Zr2Sn3S4Se6 (P3m1)

This crystal was derived from Hf2Sn3S4Se6 (P3m1; itself made from SnSe2 by substitution) by replacing Hf by Zr.

Structure relaxed by r2SCAN+D3(BJ) in our DFT code. Relaxed separately: the hybrid HSE06+D3(BJ) (our DFT code).

Computing times, on virtual CPUs of a shared AMD EPYC server
Method | k-points | One run
r2SCAN+D3(BJ) (our DFT code) | 8×8×1 | 71 s on 1 CPU
r2SCAN+rVV10 (VASP) | 8×8×1 | not given
PBEsol0 (our DFT code) | 4×4×1 | 69 s on 2 CPUs
HSE06+D3(BJ) (our DFT code) | 4×4×1 | 58 s on 2 CPUs
One run is the wall time to compute the 15-atom cell from scratch, at fixed geometry with those k-points, plus any analysis of its bands, orbitals and charges, which differs between methods. Semilocal runs correct the energies, forces and stresses of HSE06+D3(BJ) (our DFT code) for a coarse k-mesh, and a single run's time leaves them out.

The formation energy's elemental references include the S8 molecule. HSE06+D3(BJ) (our DFT code): In tests on layered crystals, this functional made a layer's own lattice about 1% too small, and put the layers about 3% too close. The HSE06+D3(BJ) k-mesh is coarse, which can put its gap about 0.1 eV off.

The crystal is trigonal, P3m1 (No. 156), with a = 3.753 Å, c = 30.428 Å. Its sites are S 1c (2/3, 1/3, 0.3559), 1b (1/3, 2/3, 0.4481), 1c (2/3, 1/3, 0.7449), 1b (1/3, 2/3, 0.6482); Se 1c (2/3, 1/3, 0.1531), 1b (1/3, 2/3, 0.0523), 1b (1/3, 2/3, 0.2570), 1c (2/3, 1/3, 0.5488), 1c (2/3, 1/3, 0.9474), 1b (1/3, 2/3, 0.8444); Sn 1a (0, 0, 0.9999), 1a (0, 0, 0.6010), 1a (0, 0, 0.7921); Zr 1a (0, 0, 0.2051), 1a (0, 0, 0.4020).

Property | r2SCAN+D3(BJ) | HSE06+D3(BJ)
Band gap (eV) | 0.63 | 0.85
Formation energy (eV/atom) | −0.979 | −0.974
Volume per atom (Å³) | 24.74 | 23.22

In r2SCAN+D3(BJ) the gap is indirect; the valence edge is mainly Se p; the conduction edge is mainly Zr d and Se p. The hybrid PBEsol0 in our DFT code disagrees on the band gap, giving 1.58 eV. BEEF-vdW in the program VASP disagrees on the volume per atom, giving 27.48 Å³. G0W0@r2SCAN in the program VASP has no result, as it failed a test of convergence. evGW0@r2SCAN in the program VASP has no result, as it failed a test of convergence.

At 0 K, r2SCAN+D3(BJ) finds no imaginary vibration at the zone centre.